Relaxed structures: HfSnO4

The outermost plane of O on both faces of a (010) film of HfSnO4 was replaced by S or Se. The film has 18 atoms in its cell. They relaxed, at the in-plane lattice that an earlier step gave it.

A (010) film of HfSnO4, about 10 Å thick ({110} on the underlying tetragonal axes), relaxed in PBEsol (GPAW):
18
Lattice="6.7854 0 0 0 3.1992 0 0 0 22.4901" pbc="T T F"
O 0 0 6.489
Sn 0 1.6 7.668
O 2.129 1.6 7.716
O 4.656 1.6 7.716
Hf 3.393 0 7.947
O 0 0 9.165
O 3.393 0 9.927
Hf 0 0 11.245
O 1.363 1.6 11.245
Sn 3.393 1.6 11.245
O 5.422 1.6 11.245
O 3.393 0 12.563
O 0 0 13.326
Hf 3.393 0 14.543
Sn 0 1.6 14.822
O 2.129 1.6 14.774
O 4.656 1.6 14.774
O 0 0 16.001

A (010) film of HfSnO4, about 10 Å thick ({110} on the underlying tetragonal axes), relaxed in PBE (CP2K):
18
Lattice="6.7854 0 0 0 3.1992 0 0 0 22.4901" pbc="T T F"
O 0 0 6.425
Sn 0 1.6 7.636
O 2.155 1.6 7.703
O 4.631 1.6 7.703
Hf 3.393 0 7.92
O 0 0 9.173
O 3.393 0 9.895
Hf 0 0 11.245
O 1.34 1.6 11.245
Sn 3.393 1.6 11.245
O 5.446 1.6 11.245
O 3.393 0 12.595
O 0 0 13.317
Hf 3.393 0 14.57
O 2.155 1.6 14.787
O 4.631 1.6 14.787
Sn 0 1.6 14.854
O 0 0 16.065

A (010) film of HfSnO4, about 10 Å thick ({110} on the underlying tetragonal axes), with S for the outermost O, relaxed in PBEsol (GPAW):
18
Lattice="6.7854 0 0 0 3.1992 0 0 0 22.5122" pbc="T T F"
S 0 0 5.919
Sn 0 1.6 7.706
O 2.123 1.6 7.826
O 4.662 1.6 7.826
Hf 3.393 0 7.973
O 0 0 9.143
O 3.393 0 9.948
Hf 0 0 11.256
O 1.347 1.6 11.256
Sn 3.393 1.6 11.256
O 5.439 1.6 11.256
O 3.393 0 12.564
O 0 0 13.369
Hf 3.393 0 14.539
O 2.123 1.6 14.686
O 4.662 1.6 14.686
Sn 0 1.6 14.807
S 0 0 16.593

A (010) film of HfSnO4, about 10 Å thick ({110} on the underlying tetragonal axes), with S for the outermost O, relaxed in PBE (CP2K):
18
Lattice="6.7854 0 0 0 3.1992 0 0 0 22.5122" pbc="T T F"
S 0 0 5.853
Sn 0 1.6 7.663
O 2.151 1.6 7.783
O 4.634 1.6 7.783
Hf 3.393 0 7.942
O 0 0 9.147
O 3.393 0 9.912
Hf 0 0 11.256
O 1.32 1.6 11.256
Sn 3.393 1.6 11.256
O 5.465 1.6 11.256
O 3.393 0 12.601
O 0 0 13.365
Hf 3.393 0 14.57
O 2.151 1.6 14.729
O 4.634 1.6 14.729
Sn 0 1.6 14.849
S 0 0 16.659

A (010) film of HfSnO4, about 10 Å thick ({110} on the underlying tetragonal axes), with Se for the outermost O, relaxed in PBEsol (GPAW):
18
Lattice="6.7854 0 0 0 3.1992 0 0 0 22.5122" pbc="T T F"
Se 0 0 5.734
Sn 0 1.6 7.721
O 2.118 1.6 7.802
O 4.668 1.6 7.802
Hf 3.393 0 7.962
O 0 0 9.121
O 3.393 0 9.925
Hf 0 0 11.256
O 1.334 1.6 11.256
Sn 3.393 1.6 11.256
O 5.451 1.6 11.256
O 3.393 0 12.587
O 0 0 13.391
Hf 3.393 0 14.551
O 2.118 1.6 14.71
O 4.668 1.6 14.71
Sn 0 1.6 14.791
Se 0 0 16.779

A (010) film of HfSnO4, about 10 Å thick ({110} on the underlying tetragonal axes), with Se for the outermost O, relaxed in PBE (CP2K):
18
Lattice="6.7854 0 0 0 3.1992 0 0 0 22.5122" pbc="T T F"
Se 0 0 5.654
Sn 0 1.6 7.678
O 2.146 1.6 7.755
O 4.64 1.6 7.755
Hf 3.393 0 7.928
O 0 0 9.123
O 3.393 0 9.882
Hf 0 0 11.256
O 1.303 1.6 11.256
Sn 3.393 1.6 11.256
O 5.482 1.6 11.256
O 3.393 0 12.63
O 0 0 13.389
Hf 3.393 0 14.585
Sn 0 1.6 14.834
O 2.146 1.6 14.758
O 4.64 1.6 14.758
Se 0 0 16.858
